Relaxed structures: Ce2BiO2

In Ce2BiO2, every Bi atom was replaced by As, In or Sb. Each began in the structure of Ce2BiO2, and the atoms and the lattice relaxed within its symmetry.

Ce2SbO2 (I4/mmm), spin-polarized, relaxed in PBEsol (VASP):
{"group": "I4/mmm", "cell": {"a": 3.936, "c": 12.579}, "sites": [["Ce", "4e", 0, 0, 0.3461], ["O", "4d", 0, 0.5, 0.25], ["Sb", "2a", 0, 0, 0]]}

Ce2SbO2 (I4/mmm), held on the lattice of Ce2BiO2, spin-polarized, relaxed in PBEsol (VASP):
{"group": "I4/mmm", "cell": {"a": 3.974, "c": 12.771}, "sites": [["Ce", "4e", 0, 0, 0.3443], ["O", "4d", 0, 0.5, 0.25], ["Sb", "2a", 0, 0, 0]]}
